Ba2SrLaRuZnO8 (Amm2)

Ba2SrLaRuZnO8 was modelled from Sr3LaRuZnO8 (Amm2) by replacing 66.7% of the Sr by Ba in an ordered pattern.

How was it computed?
Structure relaxed by HSE06 in the program VASP. Relaxed separately: r2SCAN (VASP) and the machine-learned potential SevenNet-0.

Computing times, on virtual CPUs of a shared AMD EPYC server
Method | k-points | One run
HSE06 (VASP) | 2×2×2 | 13 min on 16 CPUs
r2SCAN (VASP) | 5×5×5 | 9.2 min on 16 CPUs
SevenNet-0 | n/a | under 1 s on 1 CPU
One run is the wall time to compute the 14-atom cell from scratch, at fixed geometry with those k-points, plus any analysis of its bands, orbitals and charges, which differs between methods. Semilocal runs correct the energies, forces and stresses of HSE06 (VASP) for a coarse k-mesh, and a single run's time leaves them out.

A machine-learned potential finds that this structure, once disturbed, distorts and gains at least 9 meV per atom. The HSE06 k-mesh is coarse, which can put its gap about 0.1 eV off. The spins were started parallel, and another order may lie lower.

Where are the atoms?
Orthorhombic, Amm2 (No. 38), with a = 5.636 Å, b = 5.613 Å, c = 13.017 Å
O 2a (0, 0, 0.4928), 2a (0, 0, 0.7988), 2b (1/2, 0, 0.3032), 2b (1/2, 0, 0.9525), 8f (0.243, 0.260, 0.1436)
Zn 2b (1/2, 0, 0.1476)
Sr 2a (0, 0, 0.0031)
Ba 2a (0, 0, 0.2889), 2b (1/2, 0, 0.4949)
Ru 2a (0, 0, 0.6420)
La 2b (1/2, 0, 0.7807)

What is known of its stability?
At 0 K, SevenNet-0 finds it unstable, with imaginary vibration at the zone centre (down to 145i cm⁻¹).

What does the calculation predict?
Property | HSE06 | r2SCAN | SevenNet-0
Band gap (eV) | 2.49 | 1.31 | n/a
Formation energy (eV/atom) | −2.388 | −2.576 | −2.280
Spin moment per atom (μB) | 0.21 | 0.21 | n/a
Volume per atom (Å³) | 14.71 | 14.79 | 15.32

In HSE06 the conduction edge is mainly Ru d. PBEsol in the program Quantum ESPRESSO disagrees on the band gap, giving 0.57 eV. PBEsol+DMFT in the program w2dynamics has no result, as its self-consistent loop didn't settle.